Relaxed structures: Ti2Pt2GeSi

One point defect at a time was put into Ti2Pt2GeSi: Si vacancy; Ti-on-Pt antisite (next to 3 Ge, 1 Si and 4 Ti); Ti-on-Pt antisite (next to 1 Ge, 3 Si and 4 Ti). The perfect cell has 24 atoms. Its lattice was held, and the atoms relaxed.

A neutral Si vacancy in Ti2Pt2GeSi (R3m), 24-atom cell, relaxed in PBEsol (VASP):
{"group": "R3m", "cell": {"a": 8.311, "c": 20.38}, "sites": [["Ge", "3a", 0, 0, 0.7491], ["Ge", "9b", 0.1686, 0.3373, 0.0839], ["Pt", "3a", 0, 0, 0.1249], ["Pt", "3a", 0, 0, 0.6232], ["Pt", "9b", 0.0102, 0.5051, 0.6241], ["Pt", "9b", 0.1673, 0.3346, 0.4601], ["Si", "9b", 0.0039, 0.5019, 0.2492], ["Ti", "3a", 0, 0, 0.0012], ["Ti", "3a", 0, 0, 0.5001], ["Ti", "9b", 0.0006, 0.5003, 0.5005], ["Ti", "9b", 0.0007, 0.5003, 0.9993]]}

A neutral Ti-on-Pt antisite (next to 3 Ge, 1 Si and 4 Ti) in Ti2Pt2GeSi (R3m), 24-atom cell, spin-polarized, relaxed in PBEsol (VASP):
{"group": "R3m", "cell": {"a": 8.311, "c": 20.38}, "sites": [["Ge", "3a", 0, 0, 0.7487], ["Ge", "9b", 0.0035, 0.5017, 0.7499], ["Pt", "3a", 0, 0, 0.6232], ["Pt", "9b", 0.0003, 0.5002, 0.6231], ["Pt", "9b", 0.1669, 0.3337, 0.4607], ["Si", "3a", 0, 0, 0.2504], ["Si", "9b", 0.0024, 0.5012, 0.2505], ["Ti", "3a", 0, 0, 0.1257], ["Ti", "3a", 0, 0, 0.4999], ["Ti", "3a", 0, 0, 0.9979], ["Ti", "9b", 0.0012, 0.5006, 0], ["Ti", "9b", 0.0028, 0.5014, 0.5006]]}

A neutral Ti-on-Pt antisite (next to 1 Ge, 3 Si and 4 Ti) in Ti2Pt2GeSi (R3m), 24-atom cell, spin-polarized, relaxed in PBEsol (VASP):
{"group": "R3m", "cell": {"a": 8.311, "c": 20.38}, "sites": [["Ge", "3a", 0, 0, 0.2481], ["Ge", "9b", 0.002, 0.501, 0.2498], ["Pt", "3a", 0, 0, 0.6271], ["Pt", "9b", 0.0005, 0.5002, 0.6269], ["Pt", "9b", 0.1669, 0.3338, 0.4564], ["Si", "3a", 0, 0, 0.7496], ["Si", "9b", 0.1669, 0.3338, 0.0836], ["Ti", "3a", 0, 0, 0.1242], ["Ti", "3a", 0, 0, 0.4996], ["Ti", "3a", 0, 0, 0.9999], ["Ti", "9b", 0.0005, 0.5003, 0.0003], ["Ti", "9b", 0.0033, 0.5016, 0.5002]]}
